Relaxed structures: Mn4N

In Mn4N, a fraction x of the Mn atoms was replaced by Fe. Every composition used one cell of 10 atoms with 8 of these sites, and the atoms and the lattice relaxed.

Mn4N (Pm-3m), spin-polarized, relaxed in MS-B86bl (VASP):
{"group": "Pm-3m", "cell": {"a": 3.959}, "sites": [["Mn", "1a", 0, 0, 0], ["Mn", "3c", 0, 0.5, 0.5], ["N", "1b", 0.5, 0.5, 0.5]]}

Mn4N (Pm-3m), spin-polarized, relaxed in HISS (our DFT code):
{"group": "Pm-3m", "cell": {"a": 4.104}, "sites": [["Mn", "1a", 0, 0, 0], ["Mn", "3c", 0, 0.5, 0.5], ["N", "1b", 0.5, 0.5, 0.5]]}

Mn5Fe3N2 (I4/mmm), spin-polarized, relaxed in PBEsol (our DFT code) (doubtful):
{"group": "I4/mmm", "cell": {"a": 5.2, "c": 7.288}, "sites": [["Fe", "2b", 0, 0, 0.5], ["Fe", "4c", 0, 0.5, 0], ["Mn", "2a", 0, 0, 0], ["Mn", "8f", 0.25, 0.25, 0.25], ["N", "4e", 0, 0, 0.2512]]}

Mn5Fe3N2 (I4/mmm), spin-polarized, relaxed in MS-B86bl (VASP):
{"group": "I4/mmm", "cell": {"a": 5.493, "c": 7.765}, "sites": [["Fe", "2b", 0, 0, 0.5], ["Fe", "4c", 0, 0.5, 0], ["Mn", "2a", 0, 0, 0], ["Mn", "8f", 0.25, 0.25, 0.25], ["N", "4e", 0, 0, 0.2497]]}

Mn5Fe3N2 (I4/mmm), spin-polarized, relaxed in HSE06 (our DFT code):
{"group": "I4/mmm", "cell": {"a": 5.622, "c": 7.946}, "sites": [["Fe", "2b", 0, 0, 0.5], ["Fe", "4c", 0, 0.5, 0], ["Mn", "2a", 0, 0, 0], ["Mn", "8f", 0.25, 0.25, 0.25], ["N", "4e", 0, 0, 0.2491]]}

Mn2Fe2N (P4/mmm), spin-polarized, relaxed in r2SCAN (our DFT code):
{"group": "P4/mmm", "cell": {"a": 3.901, "c": 3.853}, "sites": [["Fe", "1a", 0, 0, 0], ["Fe", "1c", 0.5, 0.5, 0], ["Mn", "2e", 0, 0.5, 0.5], ["N", "1d", 0.5, 0.5, 0.5]]}

Mn2Fe2N (P4/mmm), spin-polarized, relaxed in PBEsol (our DFT code):
{"group": "P4/mmm", "cell": {"a": 3.662, "c": 3.69}, "sites": [["Fe", "1a", 0, 0, 0], ["Fe", "1c", 0.5, 0.5, 0], ["Mn", "2e", 0, 0.5, 0.5], ["N", "1d", 0.5, 0.5, 0.5]]}

Mn2Fe2N (P4/mmm), spin-polarized, relaxed in MS-B86bl (VASP):
{"group": "P4/mmm", "cell": {"a": 3.882, "c": 3.851}, "sites": [["Fe", "1a", 0, 0, 0], ["Fe", "1c", 0.5, 0.5, 0], ["Mn", "2e", 0, 0.5, 0.5], ["N", "1d", 0.5, 0.5, 0.5]]}

Mn2Fe2N (P4/mmm), spin-polarized, relaxed in HSE06 (our DFT code):
{"group": "P4/mmm", "cell": {"a": 3.973, "c": 3.89}, "sites": [["Fe", "1a", 0, 0, 0], ["Fe", "1c", 0.5, 0.5, 0], ["Mn", "2e", 0, 0.5, 0.5], ["N", "1d", 0.5, 0.5, 0.5]]}

Mn2Fe2N (P4/mmm), spin-polarized, relaxed in HISS (our DFT code):
{"group": "P4/mmm", "cell": {"a": 4.029, "c": 3.887}, "sites": [["Fe", "1a", 0, 0, 0], ["Fe", "1c", 0.5, 0.5, 0], ["Mn", "2e", 0, 0.5, 0.5], ["N", "1d", 0.5, 0.5, 0.5]]}

MnFe7N2 (I4/mmm), spin-polarized, relaxed in PBEsol (our DFT code) (doubtful):
{"group": "I4/mmm", "cell": {"a": 5.252, "c": 7.327}, "sites": [["Fe", "2a", 0, 0, 0], ["Fe", "4c", 0, 0.5, 0], ["Fe", "8f", 0.25, 0.25, 0.25], ["Mn", "2b", 0, 0, 0.5], ["N", "4e", 0, 0, 0.2488]]}

MnFe7N2 (I4/mmm), spin-polarized, relaxed in MS-B86bl (VASP):
{"group": "I4/mmm", "cell": {"a": 5.347, "c": 7.724}, "sites": [["Fe", "2a", 0, 0, 0], ["Fe", "4c", 0, 0.5, 0], ["Fe", "8f", 0.25, 0.25, 0.25], ["Mn", "2b", 0, 0, 0.5], ["N", "4e", 0, 0, 0.249]]}

Fe4N (Pm-3m), spin-polarized, relaxed in r2SCAN (our DFT code):
{"group": "Pm-3m", "cell": {"a": 3.793}, "sites": [["Fe", "1a", 0, 0, 0], ["Fe", "3c", 0, 0.5, 0.5], ["N", "1b", 0.5, 0.5, 0.5]]}

Fe4N (Pm-3m), spin-polarized, relaxed in MS-B86bl (VASP):
{"group": "Pm-3m", "cell": {"a": 3.791}, "sites": [["Fe", "1a", 0, 0, 0], ["Fe", "3c", 0, 0.5, 0.5], ["N", "1b", 0.5, 0.5, 0.5]]}

Fe4N (Pm-3m), spin-polarized, relaxed in HSE06 (our DFT code):
{"group": "Pm-3m", "cell": {"a": 3.813}, "sites": [["Fe", "1a", 0, 0, 0], ["Fe", "3c", 0, 0.5, 0.5], ["N", "1b", 0.5, 0.5, 0.5]]}
